Relaxed structures: Ge

The crystal structure of Ge was changed from lonsdaleite to diamond, β-tin or P63/mmc. The composition was held, and the atoms and the lattice relaxed within each structure's symmetry.

Ge (P63/mmc), started as lonsdaleite, relaxed in PBEsol (VASP):
{"group": "P6_3/mmc", "cell": {"a": 3.996, "c": 6.587}, "sites": [["Ge", "4f", "1/3", "2/3", 0.5628]]}

Ge (I41/amd), unstable to distortion according to a learned potential, relaxed in PBEsol (VASP):
{"group": "I4_1/amd", "origin": 2, "cell": {"a": 5.125, "c": 2.793}, "sites": [["Ge", "4a", 0, 0.25, 0.875]]}
